Relaxed structures: PdV2Se6

In PdV2Se6, every V atom was replaced by Nb or Ta. Each began in the structure of PdV2Se6, and the atoms and the lattice relaxed within its symmetry.

PdNb2Se6 (C2/m), relaxed in r2SCAN+D3(BJ) (VASP):
{"group": "C2/m", "cell": {"a": 13.359, "b": 3.539, "c": 8.619, "beta": 105.29}, "sites": [["Nb", "4i", 0.1823, 0.5, 0.355], ["Pd", "2a", 0, 0, 0], ["Se", "4i", 0.0331, 0, 0.3021], ["Se", "4i", 0.1385, 0.5, 0.0378], ["Se", "4i", 0.1784, 0.5, 0.6525]]}

PdNb2Se6 (C2/m), relaxed in rev-vdW-DF2 (VASP):
{"group": "C2/m", "cell": {"a": 13.286, "b": 3.51, "c": 8.579, "beta": 103.97}, "sites": [["Nb", "4i", 0.1846, 0.5, 0.3586], ["Pd", "2a", 0, 0, 0], ["Se", "4i", 0.033, 0, 0.3048], ["Se", "4i", 0.1421, 0.5, 0.0398], ["Se", "4i", 0.1747, 0.5, 0.6565]]}

PdTa2Se6 (C2/m), relaxed in r2SCAN+D3(BJ) (VASP):
{"group": "C2/m", "cell": {"a": 13.485, "b": 3.548, "c": 8.642, "beta": 105.99}, "sites": [["Pd", "2a", 0, 0, 0], ["Se", "4i", 0.0348, 0, 0.3021], ["Se", "4i", 0.138, 0.5, 0.0384], ["Se", "4i", 0.1799, 0.5, 0.6503], ["Ta", "4i", 0.1812, 0.5, 0.3523]]}

PdTa2Se6 (C2/m), relaxed in rev-vdW-DF2 (VASP):
{"group": "C2/m", "cell": {"a": 13.378, "b": 3.524, "c": 8.6, "beta": 104.71}, "sites": [["Pd", "2a", 0, 0, 0], ["Se", "4i", 0.034, 0, 0.3048], ["Se", "4i", 0.1414, 0.5, 0.0396], ["Se", "4i", 0.1763, 0.5, 0.6547], ["Ta", "4i", 0.1833, 0.5, 0.3562]]}

PdTa2Se6 (C2/m), held on the lattice of PdV2Se6, relaxed in r2SCAN+D3(BJ) (VASP):
{"group": "C2/m", "cell": {"a": 12.955, "b": 3.415, "c": 8.307, "beta": 103.58}, "sites": [["Pd", "2a", 0, 0, 0], ["Se", "4i", 0.0304, 0, 0.3085], ["Se", "4i", 0.145, 0.5, 0.0345], ["Se", "4i", 0.1731, 0.5, 0.6589], ["Ta", "4i", 0.1831, 0.5, 0.3557]]}

PdTa2Se6 (C2/m), held on the lattice of PdV2Se6, relaxed in rev-vdW-DF2 (VASP):
{"group": "C2/m", "cell": {"a": 12.905, "b": 3.398, "c": 8.276, "beta": 102.37}, "sites": [["Pd", "2a", 0, 0, 0], ["Se", "4i", 0.0302, 0, 0.3112], ["Se", "4i", 0.1482, 0.5, 0.0358], ["Se", "4i", 0.1697, 0.5, 0.6626], ["Ta", "4i", 0.185, 0.5, 0.3584]]}
